Relaxed structures: W

In pure W, one W atom in 32 was replaced by Zr, Re or Bi. All runs used one cell of 32 atoms, in which the atoms and the lattice relaxed.

Zr substituting for W in W (Im-3m), 1 in 32, relaxed in r2SCAN (our DFT code):
{"group": "Fm-3m", "cell": {"a": 12.714}, "sites": [["W", "4b", 0, 0, 0.5], ["W", "8c", 0.25, 0.25, 0.25], ["W", "24d", 0, 0.25, 0.25], ["W", "24e", 0, 0, 0.251], ["W", "32f", 0.1245, 0.1245, 0.3755], ["W", "32f", 0.1269, 0.1269, 0.1269], ["Zr", "4a", 0, 0, 0]]}

Zr substituting for W in W (Im-3m), 1 in 32, relaxed in PBEsol (our DFT code):
{"group": "Fm-3m", "cell": {"a": 12.65}, "sites": [["W", "4b", 0, 0, 0.5], ["W", "8c", 0.25, 0.25, 0.25], ["W", "24d", 0, 0.25, 0.25], ["W", "24e", 0, 0, 0.2509], ["W", "32f", 0.1245, 0.1245, 0.3755], ["W", "32f", 0.1267, 0.1267, 0.1267], ["Zr", "4a", 0, 0, 0]]}

Zr substituting for W in W (Im-3m), 1 in 32, relaxed in OFR2 (VASP):
{"group": "Fm-3m", "cell": {"a": 12.673}, "sites": [["W", "4b", 0, 0, 0.5], ["W", "8c", 0.25, 0.25, 0.25], ["W", "24d", 0, 0.25, 0.25], ["W", "24e", 0, 0, 0.2509], ["W", "32f", 0.1245, 0.1245, 0.3755], ["W", "32f", 0.1269, 0.1269, 0.1269], ["Zr", "4a", 0, 0, 0]]}

Zr substituting for W in W (Im-3m), 1 in 32, relaxed in HSE06 (our DFT code):
{"group": "Fm-3m", "cell": {"a": 12.688}, "sites": [["W", "4b", 0, 0, 0.5], ["W", "8c", 0.25, 0.25, 0.25], ["W", "24d", 0, 0.25, 0.25], ["W", "24e", 0, 0, 0.2509], ["W", "32f", 0.1245, 0.1245, 0.3755], ["W", "32f", 0.1269, 0.1269, 0.1269], ["Zr", "4a", 0, 0, 0]]}

Re substituting for W in W (Im-3m), 1 in 32, relaxed in r2SCAN (our DFT code):
{"group": "Fm-3m", "cell": {"a": 12.671}, "sites": [["Re", "4a", 0, 0, 0], ["W", "4b", 0, 0, 0.5], ["W", "8c", 0.25, 0.25, 0.25], ["W", "24d", 0, 0.25, 0.25], ["W", "24e", 0, 0, 0.2496], ["W", "32f", 0.1247, 0.1247, 0.1247], ["W", "32f", 0.1251, 0.1251, 0.3749]]}

Re substituting for W in W (Im-3m), 1 in 32, relaxed in PBEsol (our DFT code):
{"group": "Fm-3m", "cell": {"a": 12.609}, "sites": [["Re", "4a", 0, 0, 0], ["W", "4b", 0, 0, 0.5], ["W", "8c", 0.25, 0.25, 0.25], ["W", "24d", 0, 0.25, 0.25], ["W", "24e", 0, 0, 0.2495], ["W", "32f", 0.1248, 0.1248, 0.1248], ["W", "32f", 0.1251, 0.1251, 0.3749]]}

Re substituting for W in W (Im-3m), 1 in 32, relaxed in OFR2 (VASP):
{"group": "Fm-3m", "cell": {"a": 12.631}, "sites": [["Re", "4a", 0, 0, 0], ["W", "4b", 0, 0, 0.5], ["W", "8c", 0.25, 0.25, 0.25], ["W", "24d", 0, 0.25, 0.25], ["W", "24e", 0, 0, 0.2496], ["W", "32f", 0.1248, 0.1248, 0.1248], ["W", "32f", 0.1251, 0.1251, 0.3749]]}

Re substituting for W in W (Im-3m), 1 in 32, relaxed in HSE06 (our DFT code):
{"group": "Fm-3m", "cell": {"a": 12.643}, "sites": [["Re", "4a", 0, 0, 0], ["W", "4b", 0, 0, 0.5], ["W", "8c", 0.25, 0.25, 0.25], ["W", "24d", 0, 0.25, 0.25], ["W", "24e", 0, 0, 0.2496], ["W", "32f", 0.1247, 0.1247, 0.1247], ["W", "32f", 0.1251, 0.1251, 0.3749]]}

Bi substituting for W in W (Im-3m), 1 in 32, relaxed in r2SCAN (our DFT code):
{"group": "Fm-3m", "cell": {"a": 12.731}, "sites": [["Bi", "4a", 0, 0, 0], ["W", "4b", 0, 0, 0.5], ["W", "8c", 0.25, 0.25, 0.25], ["W", "24d", 0, 0.25, 0.25], ["W", "24e", 0, 0, 0.2513], ["W", "32f", 0.1241, 0.1241, 0.3759], ["W", "32f", 0.1287, 0.1287, 0.1287]]}

Bi substituting for W in W (Im-3m), 1 in 32, relaxed in PBEsol (our DFT code):
{"group": "Fm-3m", "cell": {"a": 12.674}, "sites": [["Bi", "4a", 0, 0, 0], ["W", "4b", 0, 0, 0.5], ["W", "8c", 0.25, 0.25, 0.25], ["W", "24d", 0, 0.25, 0.25], ["W", "24e", 0, 0, 0.2515], ["W", "32f", 0.1241, 0.1241, 0.3759], ["W", "32f", 0.1287, 0.1287, 0.1287]]}

Bi substituting for W in W (Im-3m), 1 in 32, relaxed in OFR2 (VASP):
{"group": "Fm-3m", "cell": {"a": 12.693}, "sites": [["Bi", "4a", 0, 0, 0], ["W", "4b", 0, 0, 0.5], ["W", "8c", 0.25, 0.25, 0.25], ["W", "24d", 0, 0.25, 0.25], ["W", "24e", 0, 0, 0.2513], ["W", "32f", 0.1241, 0.1241, 0.3759], ["W", "32f", 0.1287, 0.1287, 0.1287]]}

Bi substituting for W in W (Im-3m), 1 in 32, relaxed in HSE06 (our DFT code):
{"group": "Fm-3m", "cell": {"a": 12.7}, "sites": [["Bi", "4a", 0, 0, 0], ["W", "4b", 0, 0, 0.5], ["W", "8c", 0.25, 0.25, 0.25], ["W", "24d", 0, 0.25, 0.25], ["W", "24e", 0, 0, 0.2512], ["W", "32f", 0.1241, 0.1241, 0.3759], ["W", "32f", 0.1287, 0.1287, 0.1287]]}
